Hg2MgZn5S4Te4 (P1)

Hg2MgZn5S4Te4 was derived from HgZn3S2Te2 (Cm; itself made from ZnTe by substitution) by replacing 16.7% of the Zn by Mg in an ordered pattern.

Method
We optimised the atoms and lattice with plane-wave PBEsol in VASP. We then ran the hybrid HSEsol (VASP) on the result.

Computing times, on virtual CPUs of a shared Intel Xeon server
Method | k-points | One run
PBEsol (VASP) | 4×4×4 | 3.1 min on 6 CPUs
TPSS (VASP) | 4×4×4 | 6.6 min on 12 CPUs
HSEsol (VASP) | 2×2×2 | 3.8 min on 12 CPUs
One run is the wall time to compute the 16-atom cell from scratch, at fixed geometry with those k-points, plus any analysis of its bands, orbitals and charges, which differs between methods.

Spin-orbit coupling is left out of the properties listed below, though the crystal holds Hg and Te. The formation energy's elemental references include the S8 molecule.

Structure
The crystal is triclinic (P1). Its primitive cell in extended XYZ format, in Å:
16
Lattice="-6.9161 2.0694 -0.0052 -0.0001 8.2773 -0.0006 1.2522 -4.1382 -7.1053" pbc="T T T"
S -3.084 -2.066 -6.731
S -3.158 2.067 -6.654
S -3.951 0.076 -3.085
S -3.944 4.063 -3.089
Mg -4.168 6.207 -4.413
Zn -4.289 2.07 -4.408
Zn -4.839 8.292 -0.833
Zn -4.809 4.125 -0.831
Zn -0.819 -2.071 -6.29
Zn -0.889 2.072 -6.246
Te 0.047 0 -5.017
Te 0.019 4.139 -5.021
Te -0.538 6.211 -1.166
Te -0.483 2.067 -1.197
Hg -1.433 0.002 -2.731
Hg -1.432 4.138 -2.723

Properties
Band gap (eV): PBEsol gives 0.00, HSEsol gives 0.72
Formation energy (eV/atom): PBEsol gives −0.484
Volume per atom (Å³): PBEsol gives 25.43

It has no band gap in PBEsol.

Stability
At 0 K, the machine-learned potential MACE-MPA-0+D3(BJ) finds no imaginary vibration at the zone centre. Its PBEsol energy of mixing from HgZn3S2Te2 and HgMg3S2Te2 in the Cm structure is −13 meV/atom.